Trigonal Ga6PAs2Sb3 from first principles

Ga6PAs2Sb3 was derived from In6PAs2Sb3 (P3m1; itself made from InAs by substitution) by replacing In by Ga.

We optimised the atoms and lattice with plane-wave PBEsol in our DFT code, keeping the symmetry. For comparison we relaxed it with the machine-learned potential PET-OMat-S and PBE (VASP).

Computing times, on virtual CPUs of a shared Intel Xeon (Granite Rapids) server
Method | k-points | One run
PBEsol (our DFT code) | 7×7×1 | 1.7 min on 1 CPU
PBE (VASP) | 7×7×1 | not given
r2SCAN (our DFT code) | 7×7×1 | 60 s on 1 CPU
HSE03 (our DFT code) | 4×4×1 | 6 min on 1 CPU
PET-OMat-S | n/a | under 1 s on 1 CPU
One run is the wall time to compute the 12-atom cell from scratch, at fixed geometry with those k-points, plus any analysis of its bands, orbitals and charges, which differs between methods.

The formation energy's elemental references include orthorhombic P. The hardness isn't simulated, but is estimated as 0.151 times the shear modulus, by Teter's empirical rule. In tests on known covalent crystals, that was typically within 20% of the measured hardness, and at times 50% off. It leaves out the hardening of real samples by alloying, dopants and other defects.

Trigonal, P3m1 (No. 156), with a = 4.143 Å, c = 20.285 Å
P 1c (2/3, 1/3, 0.3336)
As 1b (1/3, 2/3, 0.1795), 1a (0, 0, 0.4874)
Ga 1b (1/3, 2/3, 0.0593), 1c (2/3, 1/3, 0.2171), 1a (0, 0, 0.3660), 1b (1/3, 2/3, 0.5242), 1c (2/3, 1/3, 0.7031), 1a (0, 0, 0.8814)
Sb 1a (0, 0, 0.0106), 1b (1/3, 2/3, 0.6550), 1c (2/3, 1/3, 0.8328)

Property | Method and value
Formation energy (eV/atom) | PBEsol gives −0.185, PET-OMat-S gives −0.204, PBE gives −0.218
Volume per atom (Å³) | PBEsol gives 25.12, PET-OMat-S gives 26.35, PBE gives 26.37
Bulk modulus (GPa) | PBEsol gives 60, PET-OMat-S gives 52
Vickers hardness estimate (GPa) | PBEsol gives 5.5, PET-OMat-S gives 4.8

It has no band gap in PBEsol.

At 0 K, PBEsol finds no imaginary vibration at the zone centre.